Tetragonal BaSrAlNbO6 from first principles

This crystal was modelled from Sr2ScNbO6 (P4/mmm; itself made from SrTiO3 by substitution) by replacing Sc by Al, then replacing 50% of the Sr by Ba in an ordered pattern.

Our DFT code relaxed the cell in r2SCAN, with our DFT code's soft PAW datasets, plane waves to 500 eV, Gaussian smearing of 0.02 eV. That geometry also served for the hybrid HSE06@PBE (GPAW). A copy was also relaxed with PBEsol (our DFT code).

Computing times, on virtual CPUs of a shared Intel Xeon (Granite Rapids) server
Method | k-points | One run
r2SCAN (our DFT code) | 4×4×4 | 45 s on 1 CPU
r2SCAN (VASP) | 4×4×4 | not given
PBEsol (our DFT code) | 4×4×4 | 26 s on 1 CPU
rSCAN (VASP) | 4×4×4 | not given
HSE06@PBE (GPAW) | 2×2×2 | not given
One run is the wall time to compute the 20-atom cell from scratch, at fixed geometry with those k-points, plus any analysis of its bands, orbitals and charges, which differs between methods.

The crystal is tetragonal (I4/mmm). Its primitive cell in POSCAR format:
BaSrAlNbO6
1.0
-3.9737 0 -3.9737
3.9737 0 -3.9737
0 -7.892 3.9737
O Al Ba Sr Nb
12 2 2 2 2
Direct
0.25 0.75 0
0.75 0.25 0
0.75 0.75 0
0.25 0.25 0
0.3744 0.8744 0.7488
0.8744 0.3744 0.7488
0.5026 0.9974 0.5
0.9974 0.5026 0.5
0.9974 0.9974 0.5
0.5026 0.5026 0.5
0.1256 0.6256 0.2512
0.6256 0.1256 0.2512
0 0.5 0
0.5 0 0
0.3857 0.3857 0.7714
0.1143 0.1143 0.2286
0.8927 0.8927 0.7854
0.6073 0.6073 0.2146
0.25 0.75 0.5
0.75 0.25 0.5

Band gap (eV): r2SCAN gives 0.79, HSE06@PBE gives 2.47, PBEsol gives 0.48
Formation energy (eV/atom): r2SCAN gives −3.198, PBEsol gives −3.021
Volume per atom (Å³): r2SCAN gives 12.46, PBEsol gives 12.32

In r2SCAN the gap is direct in this ordered cell; the valence edge is mainly O p; the conduction edge is mainly Nb d.

At 0 K, PBEsol finds it unstable, with imaginary vibration at the zone centre (down to 70i cm⁻¹).